Relaxed structures: Pd3TeSSe4

Biaxial strain was applied to Pd3TeSSe4 in the (0001) plane. Positive strain is tensile. The atoms and the rest of the lattice relaxed, so that the only stress is the imposed one.

Pd3TeSSe4 (P3m1), +0.5% biaxial strain in the (0001) plane, relaxed in r2SCAN+D3(BJ) (VASP):
{"group": "P3m1", "cell": {"a": 3.793, "c": 14.477}, "sites": [["Pd", "1c", "2/3", "1/3", 0.3284], ["Pd", "1c", "2/3", "1/3", 0.6806], ["Pd", "1c", "2/3", "1/3", 0.9974], ["S", "1a", 0, 0, 0.7611], ["Se", "1a", 0, 0, 0.0848], ["Se", "1a", 0, 0, 0.4168], ["Se", "1b", "1/3", "2/3", 0.2399], ["Se", "1b", "1/3", "2/3", 0.9103], ["Te", "1b", "1/3", "2/3", 0.5808]]}

Pd3TeSSe4 (P3m1), +0.5% biaxial strain in the (0001) plane, relaxed in rev-vdW-DF2 (VASP):
{"group": "P3m1", "cell": {"a": 3.821, "c": 14.397}, "sites": [["Pd", "1c", "2/3", "1/3", 0.3279], ["Pd", "1c", "2/3", "1/3", 0.6816], ["Pd", "1c", "2/3", "1/3", 0.9973], ["S", "1a", 0, 0, 0.7625], ["Se", "1a", 0, 0, 0.0859], ["Se", "1a", 0, 0, 0.4173], ["Se", "1b", "1/3", "2/3", 0.2383], ["Se", "1b", "1/3", "2/3", 0.9091], ["Te", "1b", "1/3", "2/3", 0.5801]]}

Pd3TeSSe4 (P3m1), +1% biaxial strain in the (0001) plane, relaxed in r2SCAN+D3(BJ) (VASP):
{"group": "P3m1", "cell": {"a": 3.812, "c": 14.387}, "sites": [["Pd", "1c", "2/3", "1/3", 0.3285], ["Pd", "1c", "2/3", "1/3", 0.6804], ["Pd", "1c", "2/3", "1/3", 0.9975], ["S", "1a", 0, 0, 0.7607], ["Se", "1a", 0, 0, 0.0847], ["Se", "1a", 0, 0, 0.4167], ["Se", "1b", "1/3", "2/3", 0.2401], ["Se", "1b", "1/3", "2/3", 0.9106], ["Te", "1b", "1/3", "2/3", 0.5808]]}

Pd3TeSSe4 (P3m1), +1% biaxial strain in the (0001) plane, relaxed in rev-vdW-DF2 (VASP):
{"group": "P3m1", "cell": {"a": 3.84, "c": 14.308}, "sites": [["Pd", "1c", "2/3", "1/3", 0.328], ["Pd", "1c", "2/3", "1/3", 0.6814], ["Pd", "1c", "2/3", "1/3", 0.9974], ["S", "1a", 0, 0, 0.7621], ["Se", "1a", 0, 0, 0.0857], ["Se", "1a", 0, 0, 0.4171], ["Se", "1b", "1/3", "2/3", 0.2386], ["Se", "1b", "1/3", "2/3", 0.9094], ["Te", "1b", "1/3", "2/3", 0.5803]]}

Pd3TeSSe4 (P3m1), +1.5% biaxial strain in the (0001) plane, relaxed in r2SCAN+D3(BJ) (VASP):
{"group": "P3m1", "cell": {"a": 3.831, "c": 14.297}, "sites": [["Pd", "1c", "2/3", "1/3", 0.3286], ["Pd", "1c", "2/3", "1/3", 0.6802], ["Pd", "1c", "2/3", "1/3", 0.9976], ["S", "1a", 0, 0, 0.7603], ["Se", "1a", 0, 0, 0.0846], ["Se", "1a", 0, 0, 0.4166], ["Se", "1b", "1/3", "2/3", 0.2404], ["Se", "1b", "1/3", "2/3", 0.9108], ["Te", "1b", "1/3", "2/3", 0.5809]]}

Pd3TeSSe4 (P3m1), +1.5% biaxial strain in the (0001) plane, relaxed in rev-vdW-DF2 (VASP):
{"group": "P3m1", "cell": {"a": 3.859, "c": 14.219}, "sites": [["Pd", "1c", "2/3", "1/3", 0.3281], ["Pd", "1c", "2/3", "1/3", 0.6812], ["Pd", "1c", "2/3", "1/3", 0.9975], ["S", "1a", 0, 0, 0.7618], ["Se", "1a", 0, 0, 0.0855], ["Se", "1a", 0, 0, 0.4169], ["Se", "1b", "1/3", "2/3", 0.2388], ["Se", "1b", "1/3", "2/3", 0.9097], ["Te", "1b", "1/3", "2/3", 0.5805]]}

Pd3TeSSe4 (P3m1), +1.5% biaxial strain in the (0001) plane, other dimensions held, relaxed in r2SCAN+D3(BJ) (VASP):
{"group": "P3m1", "cell": {"a": 3.831, "c": 14.57}, "sites": [["Pd", "1c", "2/3", "1/3", 0.3288], ["Pd", "1c", "2/3", "1/3", 0.6802], ["Pd", "1c", "2/3", "1/3", 0.9974], ["S", "1a", 0, 0, 0.7593], ["Se", "1a", 0, 0, 0.0831], ["Se", "1a", 0, 0, 0.4155], ["Se", "1b", "1/3", "2/3", 0.2418], ["Se", "1b", "1/3", "2/3", 0.9118], ["Te", "1b", "1/3", "2/3", 0.5823]]}

Pd3TeSSe4 (P3m1), +1.5% biaxial strain in the (0001) plane, other dimensions held, relaxed in rev-vdW-DF2 (VASP):
{"group": "P3m1", "cell": {"a": 3.859, "c": 14.487}, "sites": [["Pd", "1c", "2/3", "1/3", 0.3281], ["Pd", "1c", "2/3", "1/3", 0.6812], ["Pd", "1c", "2/3", "1/3", 0.9974], ["S", "1a", 0, 0, 0.7608], ["Se", "1a", 0, 0, 0.0844], ["Se", "1a", 0, 0, 0.4159], ["Se", "1b", "1/3", "2/3", 0.24], ["Se", "1b", "1/3", "2/3", 0.9106], ["Te", "1b", "1/3", "2/3", 0.5816]]}
